Orthorhombic Ca2GeP2 from first principles

The starting structure is a calculated one from the Alexandria database (agm003405427).

Structure relaxed by r2SCAN in our DFT code. Also run on that structure: the hybrid HSE06 (our DFT code). Relaxed separately: PBEsol (our DFT code) and the machine-learned potential MACE-MPA-0.

Computing times, on virtual CPUs of a shared AMD EPYC server
Method | k-points | One run
r2SCAN (our DFT code) | 6×4×6 | 88 s on 1 CPU
r2SCAN (VASP) | 6×4×6 | not given
PBEsol (our DFT code) | 6×4×6 | 48 s on 1 CPU
mTASK (VASP) | 6×4×6 | not given
r2SCAN+D3(BJ) (our DFT code) | 6×4×6 | 52 s on 1 CPU
HSE06 (our DFT code) | 4×3×4 | 2.2 min on 2 CPUs
HSE06 (VASP) | 4×3×4 | not given
MACE-MPA-0 | n/a | under 1 s on 1 CPU
One run is the wall time to compute the 10-atom cell from scratch, at fixed geometry with those k-points, plus any analysis of its bands, orbitals and charges, which differs between methods. Semilocal runs correct the energies, forces and stresses of HSE06 (our DFT code) and HSE06 (VASP) for a coarse k-mesh, and a single run's time leaves them out.

The formation energy's elemental references include orthorhombic P. The HSE06 k-mesh is coarse, which can put its gap about 0.1 eV off.

Band gap (eV): r2SCAN gives 0.38, HSE06 gives 0.64, PBEsol gives 0.06
Formation energy (eV/atom): r2SCAN gives −0.942, PBEsol gives −0.844, MACE-MPA-0 gives −0.821
Volume per atom (Å³): r2SCAN gives 22.49, PBEsol gives 21.79, MACE-MPA-0 gives 22.77
Harmonic-mean electron mass (m_e): r2SCAN gives 0.307, HSE06 gives 0.297
Harmonic-mean hole mass (m_e): r2SCAN gives 0.27, HSE06 gives 0.28
Highest TO phonon at Γ (cm⁻¹): PBEsol gives 330, MACE-MPA-0 gives 279

In r2SCAN the gap is indirect; the valence edge is mainly P p. mTASK in the program VASP disagrees on the band gap, giving 0.93 eV.

At 0 K, PBEsol finds it unstable against strain.

data_Ca2GeP2
_symmetry_space_group_name_H-M 'Cmc21'
_symmetry_Int_Tables_number 36
_cell_length_a 3.815
_cell_length_b 19
_cell_length_c 6.204
_cell_angle_alpha 90
_cell_angle_beta 90
_cell_angle_gamma 90
loop_
_atom_site_label
_atom_site_fract_x
_atom_site_fract_y
_atom_site_fract_z
P1 0 0.187 0.218
P2 0 0.4192 0.1754
Ca1 0 0.036 0.0004
Ca2 0 0.1952 0.7016
Ge1 0 0.6117 0.3074